Computed properties of AuRhSe2 (R-3m)

AuRhSe2 was derived from AuIrSe2 (R-3m) by replacing Ir by Rh.

The geometry is from HSE06 (VASP, 450 eV cutoff) under symmetry constraints. Single-point runs followed with MGGAC (VASP). Values from r2SCAN (VASP) and the machine-learned potential PET-OMAD-S follow a separate relaxation.

Computing times, on virtual CPUs of a shared Intel Xeon server
Method | k-points | One run
HSE06 (VASP) | 4×4×4 | 7.5 min on 6 CPUs
r2SCAN (VASP) | 11×11×11 | 3 min on 1 CPU
MGGAC (VASP) | 11×11×11 | 3.4 min on 1 CPU
rSCAN (VASP) | 11×11×11 | 4.6 min on 1 CPU
PET-OMAD-S | n/a | under 1 s on 1 CPU
One run is the wall time to compute the 4-atom cell from scratch, at fixed geometry with those k-points, plus any analysis of its bands, orbitals and charges, which differs between methods. Semilocal runs correct the energies, forces and stresses of HSE06 (VASP) for a coarse k-mesh, and a single run's time leaves them out.

MGGAC is a meta-GGA whose exchange comes from a model hole and depends on the kinetic energy density alone. The HSE06 k-mesh is coarse, which can put its gap about 0.05 eV off.

Trigonal, R-3m (No. 166, hexagonal axes), with a = 3.726 Å, c = 21.861 Å
Se 6c (0, 0, 0.1107)
Rh 3b (0, 0, 1/2)
Au 3a (0, 0, 0)

Rh has 6 Se at 2.47 Å.

At 0 K, PBEsol in the program VASP finds no imaginary vibration at the zone centre, though PET-OMAD-S finds it unstable, with imaginary vibration in a supercell of 16 atoms (down to 33i cm⁻¹).

Property | Method and value
Band gap (eV) | HSE06 gives 0.91, r2SCAN gives 0.35, MGGAC gives 0.88
Formation energy (eV/atom) | HSE06 gives −0.503, r2SCAN gives −0.375, PET-OMAD-S gives −0.256
Volume per atom (Å³) | HSE06 gives 21.90, r2SCAN gives 21.98, PET-OMAD-S gives 21.35
Bulk modulus (GPa) | PET-OMAD-S gives 88
Harmonic-mean electron mass (m_e) | r2SCAN gives 0.279, MGGAC gives 0.333
Harmonic-mean hole mass (m_e) | r2SCAN gives 0.78, MGGAC gives 0.86
Highest TO phonon at Γ (cm⁻¹) | PET-OMAD-S gives 284

In HSE06 the gap is indirect; the valence edge is mainly Se p. Local-orbital LDA in the program SIESTA disagrees on the band gap, giving 0.02 eV. LDA in the program GPAW disagrees on the band gap, giving 0.07 eV.